Crystal record: TaWCo (P3m1)

TaWCo was derived from TaWMo (P3m1; itself made from W by substitution) by replacing Mo by Co.

How was it computed?
Structure relaxed by PBE in the program VASP. Also run on that structure: r2SCAN (VASP). Relaxed separately: the machine-learned potential PET-OMat-S.

Computing times, on virtual CPUs of a shared server
Method | k-points | One run
PBE (VASP) | 14×14×6 | 3.4 min on 1 CPU
r2SCAN (VASP) | 14×14×6 | 7 min on 2 CPUs
PET-OMat-S | n/a | under 1 s on 1 CPU
One run is the wall time to compute the 3-atom cell from scratch, at fixed geometry with those k-points, plus any analysis of its bands, orbitals and charges, which differs between methods.

A machine-learned potential finds that this structure, once disturbed, distorts and gains at least 271 meV per atom. The density of states is a broadened average over interpolated bands, and can be 20% or more from the value at the Fermi level itself. The Fermi velocity is from interpolated bands, which at times puts it 10 to 20% too low. Bulk TaWCo was computed with parallel spins. At its relaxed geometry under PBE, the lower of two antiparallel starts ends within 15 meV per magnetic atom, so the true order is left open.

Where are the atoms?
The crystal is trigonal (P3m1). Its primitive cell in fractional coordinates:
a, b, c = 2.801, 2.801, 6.763 Å; α, β, γ = 90°, 90°, 120°
Co 0 0 0.0056
Ta 0.6667 0.3333 0.6841
W 0.3333 0.6667 0.3103

What does the calculation predict?
Formation energy (eV/atom): PBE gives 0.283, PET-OMat-S gives 0.279
Spin moment per atom (μB): PBE gives 0.28, r2SCAN gives 0.48
Volume per atom (Å³): PBE gives 15.32, PET-OMat-S gives 15.20
Density of states at E_F (states/eV per atom): PBE gives 1.17, r2SCAN gives 0.96
Mean Fermi velocity (10⁵ m/s): PBE gives 3.0, r2SCAN gives 2.9

It has no band gap in PBE, and the states at the Fermi level are mainly Co d, W d and Ta d.

What is known of its stability?
At 0 K, PET-OMat-S finds it unstable against strain. In PBE it is unstable against its elements.